Relaxed structures: HfTiN2

In strained HfTiN2, one N atom in 16 (next to 4 Hf and 2 Ti) was replaced by H, C or Cl. All runs used one cell of 32 atoms, in which the atoms and the lattice normal to the strained plane relaxed.

HfTiN2 (P4/mmm), under +2% of biaxial strain in the (001) plane, relaxed in PBEsol (Quantum ESPRESSO):
{"group": "P4/mmm", "cell": {"a": 3.158, "c": 4.338}, "sites": [["Hf", "1d", 0.5, 0.5, 0.5], ["N", "1b", 0, 0, 0.5], ["N", "1c", 0.5, 0.5, 0], ["Ti", "1a", 0, 0, 0]]}

H substituting for N (next to 4 Hf and 2 Ti) in HfTiN2 (P4/mmm), under +2% of biaxial strain in the (001) plane, 1 in 16, relaxed in PBEsol (Quantum ESPRESSO):
{"group": "I4/mmm", "cell": {"a": 8.931, "c": 8.674}, "sites": [["H", "2b", 0, 0, 0.5], ["Hf", "8i", 0, 0.2494, 0], ["Hf", "8j", 0, 0.2536, 0.5], ["N", "2a", 0, 0, 0], ["N", "4c", 0, 0.5, 0], ["N", "8h", 0.2487, 0.2487, 0], ["N", "16n", 0, 0.2511, 0.2493], ["Ti", "4d", 0, 0.5, 0.25], ["Ti", "4e", 0, 0, 0.2496], ["Ti", "8f", 0.25, 0.25, 0.25]]}

C substituting for N (next to 4 Hf and 2 Ti) in HfTiN2 (P4/mmm), under +2% of biaxial strain in the (001) plane, 1 in 16, relaxed in PBEsol (Quantum ESPRESSO):
{"group": "I4/mmm", "cell": {"a": 8.931, "c": 8.695}, "sites": [["C", "2b", 0, 0, 0.5], ["Hf", "8i", 0, 0.2496, 0], ["Hf", "8j", 0, 0.2498, 0.5], ["N", "2a", 0, 0, 0], ["N", "4c", 0, 0.5, 0], ["N", "8h", 0.2493, 0.2493, 0], ["N", "16n", 0, 0.2506, 0.2495], ["Ti", "4d", 0, 0.5, 0.25], ["Ti", "4e", 0, 0, 0.2557], ["Ti", "8f", 0.25, 0.25, 0.25]]}

Cl substituting for N (next to 4 Hf and 2 Ti) in HfTiN2 (P4/mmm), under +2% of biaxial strain in the (001) plane, 1 in 16, relaxed in PBEsol (Quantum ESPRESSO):
{"group": "I4/mmm", "cell": {"a": 8.931, "c": 8.768}, "sites": [["Cl", "2b", 0, 0, 0.5], ["Hf", "8i", 0, 0.2488, 0], ["Hf", "8j", 0, 0.272, 0.5], ["N", "2a", 0, 0, 0], ["N", "4c", 0, 0.5, 0], ["N", "8h", 0.2496, 0.2496, 0.5], ["N", "16n", 0, 0.2479, 0.2513], ["Ti", "4d", 0, 0.5, 0.25], ["Ti", "4e", 0, 0, 0.2239], ["Ti", "8f", 0.25, 0.25, 0.25]]}
